Relaxed structures: HfTi5AlC3

One point defect at a time was put into HfTi5AlC3: Al-on-C antisite (site 1 of 3); Ti-on-Al antisite; Ti interstitial. The perfect cell has 40 atoms. Its lattice was held, and the atoms relaxed.

HfTi5AlC3 (R3m), relaxed in r2SCAN+SOC:
{"group": "R3m", "cell": {"a": 3.068, "c": 50.47}, "sites": [["Al", "3a", 0, 0, 0.4051], ["C", "3a", 0, 0, 0.0041], ["C", "3a", 0, 0, 0.1384], ["C", "3a", 0, 0, 0.8563], ["Hf", "3a", 0, 0, 0.5966], ["Ti", "3a", 0, 0, 0.2114], ["Ti", "3a", 0, 0, 0.3136], ["Ti", "3a", 0, 0, 0.4976], ["Ti", "3a", 0, 0, 0.6931], ["Ti", "3a", 0, 0, 0.7838]]}

A neutral Al-on-C antisite (site 1 of 3) in HfTi5AlC3 (R3m), 40-atom cell, relaxed in r2SCAN:
{"group": "R3m", "cell": {"a": 6.135, "c": 50.523}, "sites": [["Al", "3a", 0, 0, 0.4044], ["Al", "3a", 0, 0, 0.8612], ["Al", "9b", 0.0025, 0.5013, 0.4047], ["C", "3a", 0, 0, 0.0044], ["C", "3a", 0, 0, 0.137], ["C", "9b", 0.0004, 0.5002, 0.8555], ["C", "9b", 0.0005, 0.5003, 0.1376], ["C", "9b", 0.0005, 0.5003, 0.0043], ["Hf", "3a", 0, 0, 0.5999], ["Hf", "9b", 0.1706, 0.3413, 0.9294], ["Ti", "3a", 0, 0, 0.2096], ["Ti", "3a", 0, 0, 0.3135], ["Ti", "3a", 0, 0, 0.4974], ["Ti", "3a", 0, 0, 0.6931], ["Ti", "3a", 0, 0, 0.7832], ["Ti", "9b", 0.0524, 0.5262, 0.2156], ["Ti", "9b", 0.1671, 0.3343, 0.0265], ["Ti", "9b", 0.1677, 0.3355, 0.6475], ["Ti", "9b", 0.169, 0.3381, 0.1157], ["Ti", "9b", 0.1752, 0.3504, 0.8287]]}

A neutral Al-on-C antisite (site 1 of 3) in HfTi5AlC3 (R3m), 40-atom cell, relaxed in PBEsol:
{"group": "R3m", "cell": {"a": 6.088, "c": 50.133}, "sites": [["Al", "3a", 0, 0, 0.1395], ["Al", "3a", 0, 0, 0.5957], ["Al", "9b", 0.1679, 0.3358, 0.9287], ["C", "3a", 0, 0, 0.8631], ["C", "3a", 0, 0, 0.9958], ["C", "9b", 0.1668, 0.3337, 0.4776], ["C", "9b", 0.1669, 0.3338, 0.3293], ["C", "9b", 0.167, 0.3339, 0.1956], ["Hf", "3a", 0, 0, 0.4001], ["Hf", "9b", 0.0066, 0.5033, 0.404], ["Ti", "3a", 0, 0, 0.2168], ["Ti", "3a", 0, 0, 0.307], ["Ti", "3a", 0, 0, 0.5026], ["Ti", "3a", 0, 0, 0.6865], ["Ti", "3a", 0, 0, 0.79], ["Ti", "9b", 0.001, 0.5005, 0.3069], ["Ti", "9b", 0.0028, 0.5014, 0.6858], ["Ti", "9b", 0.0052, 0.5026, 0.2176], ["Ti", "9b", 0.0186, 0.5093, 0.5047], ["Ti", "9b", 0.1924, 0.3848, 0.1175]]}

A neutral Ti-on-Al antisite in HfTi5AlC3 (R3m), 40-atom cell, relaxed in r2SCAN:
{"group": "R3m", "cell": {"a": 6.135, "c": 50.523}, "sites": [["Al", "9b", 0.1694, 0.3388, 0.7384], ["C", "3a", 0, 0, 0.0036], ["C", "3a", 0, 0, 0.1389], ["C", "3a", 0, 0, 0.8565], ["C", "9b", 0.1667, 0.3334, 0.1899], ["C", "9b", 0.1668, 0.3336, 0.3368], ["C", "9b", 0.1669, 0.3338, 0.4723], ["Hf", "3a", 0, 0, 0.5965], ["Hf", "9b", 0.1668, 0.3336, 0.9296], ["Ti", "3a", 0, 0, 0.2115], ["Ti", "3a", 0, 0, 0.313], ["Ti", "3a", 0, 0, 0.4051], ["Ti", "3a", 0, 0, 0.4981], ["Ti", "3a", 0, 0, 0.6934], ["Ti", "3a", 0, 0, 0.7834], ["Ti", "9b", 0.0011, 0.5006, 0.3134], ["Ti", "9b", 0.0012, 0.5006, 0.4977], ["Ti", "9b", 0.1668, 0.3337, 0.545], ["Ti", "9b", 0.1673, 0.3345, 0.1177], ["Ti", "9b", 0.1677, 0.3355, 0.0258]]}

A neutral Ti-on-Al antisite in HfTi5AlC3 (R3m), 40-atom cell, relaxed in PBEsol:
{"group": "R3m", "cell": {"a": 6.088, "c": 50.133}, "sites": [["Al", "9b", 0.0047, 0.5024, 0.0949], ["C", "3a", 0, 0, 0.3611], ["C", "3a", 0, 0, 0.4964], ["C", "3a", 0, 0, 0.6435], ["C", "9b", 0, 0.5, 0.6435], ["C", "9b", 0.0002, 0.5001, 0.4965], ["C", "9b", 0.0003, 0.5001, 0.3611], ["Hf", "3a", 0, 0, 0.9036], ["Hf", "9b", 0.0003, 0.5002, 0.9038], ["Ti", "3a", 0, 0, 0.0021], ["Ti", "3a", 0, 0, 0.0949], ["Ti", "3a", 0, 0, 0.1869], ["Ti", "3a", 0, 0, 0.2885], ["Ti", "3a", 0, 0, 0.7165], ["Ti", "3a", 0, 0, 0.8065], ["Ti", "9b", 0.0002, 0.5001, 0.2884], ["Ti", "9b", 0.0006, 0.5003, 0.7158], ["Ti", "9b", 0.0014, 0.5007, 0.8073], ["Ti", "9b", 0.167, 0.334, 0.5198], ["Ti", "9b", 0.1672, 0.3344, 0.3356]]}

A neutral Ti interstitial in HfTi5AlC3 (R3m), 40-atom cell, relaxed in r2SCAN:
{"group": "R3m", "cell": {"a": 6.135, "c": 50.523}, "sites": [["Al", "3a", 0, 0, 0.4051], ["Al", "9b", 0.1671, 0.3342, 0.7386], ["C", "3a", 0, 0, 0.0048], ["C", "3a", 0, 0, 0.1374], ["C", "3a", 0, 0, 0.8569], ["C", "9b", 0.0072, 0.5036, 0.8541], ["C", "9b", 0.1667, 0.3335, 0.4706], ["C", "9b", 0.1676, 0.3353, 0.3392], ["Hf", "3a", 0, 0, 0.5918], ["Hf", "9b", 0.1842, 0.3685, 0.9342], ["Ti", "3a", 0, 0, 0.211], ["Ti", "3a", 0, 0, 0.3167], ["Ti", "3a", 0, 0, 0.4951], ["Ti", "3a", 0, 0, 0.6945], ["Ti", "3a", 0, 0, 0.783], ["Ti", "3a", 0, 0, 0.9084], ["Ti", "9b", 0.001, 0.5005, 0.7827], ["Ti", "9b", 0.0029, 0.5014, 0.6944], ["Ti", "9b", 0.003, 0.5015, 0.3149], ["Ti", "9b", 0.0195, 0.5097, 0.2082], ["Ti", "9b", 0.1674, 0.3347, 0.8295]]}

A neutral Ti interstitial in HfTi5AlC3 (R3m), 40-atom cell, relaxed in PBEsol:
{"group": "R3m", "cell": {"a": 6.088, "c": 50.133}, "sites": [["Al", "3a", 0, 0, 0.5947], ["Al", "9b", 0.0005, 0.5003, 0.5946], ["C", "3a", 0, 0, 0.1432], ["C", "3a", 0, 0, 0.8626], ["C", "3a", 0, 0, 0.995], ["C", "9b", 0.0003, 0.5001, 0.8627], ["C", "9b", 0.0017, 0.5008, 0.9941], ["C", "9b", 0.1705, 0.3411, 0.4795], ["Hf", "3a", 0, 0, 0.4075], ["Hf", "9b", 0.0275, 0.5137, 0.3988], ["Ti", "3a", 0, 0, 0.0952], ["Ti", "3a", 0, 0, 0.217], ["Ti", "3a", 0, 0, 0.3053], ["Ti", "3a", 0, 0, 0.5049], ["Ti", "3a", 0, 0, 0.6832], ["Ti", "3a", 0, 0, 0.789], ["Ti", "9b", 0.0005, 0.5003, 0.5039], ["Ti", "9b", 0.1672, 0.3344, 0.5505], ["Ti", "9b", 0.1679, 0.3358, 0.6387], ["Ti", "9b", 0.1682, 0.3365, 0.018], ["Ti", "9b", 0.1777, 0.3554, 0.1253]]}

A neutral Ti interstitial in HfTi5AlC3 (R3m), 40-atom cell, relaxed in r2SCAN+SOC:
{"group": "R3m", "cell": {"a": 6.136, "c": 50.47}, "sites": [["Al", "3a", 0, 0, 0.5949], ["Al", "9b", 0.0009, 0.5004, 0.5947], ["C", "3a", 0, 0, 0.143], ["C", "3a", 0, 0, 0.8626], ["C", "3a", 0, 0, 0.9952], ["C", "9b", 0.0001, 0.5001, 0.8627], ["C", "9b", 0.0019, 0.501, 0.9942], ["C", "9b", 0.1703, 0.3405, 0.4792], ["Hf", "3a", 0, 0, 0.4081], ["Hf", "9b", 0.0351, 0.5176, 0.3991], ["Ti", "3a", 0, 0, 0.0917], ["Ti", "3a", 0, 0, 0.217], ["Ti", "3a", 0, 0, 0.3056], ["Ti", "3a", 0, 0, 0.5049], ["Ti", "3a", 0, 0, 0.6834], ["Ti", "3a", 0, 0, 0.7889], ["Ti", "9b", 0.0014, 0.5007, 0.5038], ["Ti", "9b", 0.1672, 0.3343, 0.5506], ["Ti", "9b", 0.1681, 0.3362, 0.6389], ["Ti", "9b", 0.1682, 0.3364, 0.0185], ["Ti", "9b", 0.1765, 0.353, 0.125]]}
